Relaxed structures: PdPbF6

In PdPbF6, every F atom was replaced by Cl or Br. Each began in the structure of PdPbF6, and the atoms and the lattice relaxed within its symmetry.

PdPbCl6 (R-3m), unstable to distortion according to a learned potential, relaxed in r2SCAN:
{"group": "R-3m", "cell": {"a": 10.487, "c": 7.237}, "sites": [["Cl", "18h", 0.1042, 0.2084, 0.6883], ["Pb", "3a", 0, 0, 0], ["Pd", "3b", 0, 0, 0.5]]}

PdPbCl6 (R-3m), unstable to distortion according to a learned potential, relaxed in PBEsol:
{"group": "R-3m", "cell": {"a": 10.508, "c": 7.107}, "sites": [["Cl", "18h", 0.1037, 0.2073, 0.6899], ["Pb", "3a", 0, 0, 0], ["Pd", "3b", 0, 0, 0.5]]}

PdPbBr6 (R-3m), unstable to distortion according to a learned potential, relaxed in r2SCAN:
{"group": "R-3m", "cell": {"a": 11.424, "c": 7.423}, "sites": [["Br", "18h", 0.1033, 0.2065, 0.6931], ["Pb", "3a", 0, 0, 0], ["Pd", "3b", 0, 0, 0.5]]}

PdPbBr6 (R-3m), unstable to distortion according to a learned potential, relaxed in PBEsol:
{"group": "R-3m", "cell": {"a": 11.181, "c": 7.309}, "sites": [["Br", "18h", 0.1051, 0.2102, 0.6938], ["Pb", "3a", 0, 0, 0], ["Pd", "3b", 0, 0, 0.5]]}
